Relaxed structures: GeSi2

In GeSi2, a fraction x of the Ge atoms was replaced by Sn. Every composition used one cell of 12 atoms with 4 of these sites, and the atoms and the lattice relaxed.

GeSi2 (I-4m2), relaxed in AM05 (SIESTA):
{"group": "I-4m2", "cell": {"a": 3.916, "c": 16.609}, "sites": [["Ge", "4e", 0, 0, 0.1656], ["Si", "2b", 0, 0, 0.5], ["Si", "2d", 0, 0.5, 0.75], ["Si", "4f", 0, 0.5, 0.0809]]}

SnGe3Si8 (C2), relaxed in LDA (VASP) (doubtful: it relaxed to a cell whose proportions differ from the given one's by over 8%):
{"group": "C2", "cell": {"a": 5.547, "b": 16.634, "c": 5.548, "beta": 90.04}, "sites": [["Ge", "2a", 0, 0.1624, 0], ["Ge", "2a", 0, 0.834, 0], ["Ge", "2b", 0, 0.6654, 0.5], ["Si", "2a", 0, 0.5029, 0], ["Si", "2b", 0, 0.0008, 0.5], ["Si", "4c", 0.2391, 0.9229, 0.2376], ["Si", "4c", 0.24, 0.7459, 0.7623], ["Si", "4c", 0.2494, 0.5813, 0.2565], ["Sn", "2b", 0, 0.3343, 0.5]]}

SnGeSi4 (C2221), relaxed in r2SCAN (VASP):
{"group": "C222_1", "cell": {"a": 5.668, "b": 16.961, "c": 5.657}, "sites": [["Ge", "4b", 0, 0.0852, 0.75], ["Si", "4a", 0.2281, 0, 0.5], ["Si", "4b", 0, 0.2481, 0.25], ["Si", "8c", 0.2394, 0.1729, 0.9826], ["Sn", "4b", 0, 0.4129, 0.75]]}

SnGeSi4 (C2221), relaxed in AM05 (SIESTA):
{"group": "C222_1", "cell": {"a": 5.689, "b": 17.027, "c": 5.68}, "sites": [["Ge", "4b", 0, 0.0852, 0.75], ["Si", "4a", 0.2294, 0, 0.5], ["Si", "4b", 0, 0.2481, 0.25], ["Si", "8c", 0.2396, 0.1732, 0.983], ["Sn", "4b", 0, 0.4126, 0.75]]}

Sn3GeSi8 (C2), relaxed in LDA (VASP) (doubtful: it relaxed to a cell whose proportions differ from the given one's by over 8%):
{"group": "C2", "cell": {"a": 5.689, "b": 17.114, "c": 5.689, "beta": 90.04}, "sites": [["Ge", "2b", 0, 0.6611, 0.5], ["Si", "2a", 0, 0.5032, 0], ["Si", "2b", 0, 0.0011, 0.5], ["Si", "4c", 0.2386, 0.7455, 0.7356], ["Si", "4c", 0.2402, 0.5774, 0.261], ["Si", "4c", 0.2493, 0.9272, 0.2434], ["Sn", "2a", 0, 0.1626, 0], ["Sn", "2a", 0, 0.8344, 0], ["Sn", "2b", 0, 0.3375, 0.5]]}

SnSi2 (I-4m2), relaxed in AM05 (SIESTA):
{"group": "I-4m2", "cell": {"a": 4.116, "c": 17.565}, "sites": [["Si", "2b", 0, 0, 0.5], ["Si", "2d", 0, 0.5, 0.75], ["Si", "4f", 0, 0.5, 0.0729], ["Sn", "4e", 0, 0, 0.1619]]}
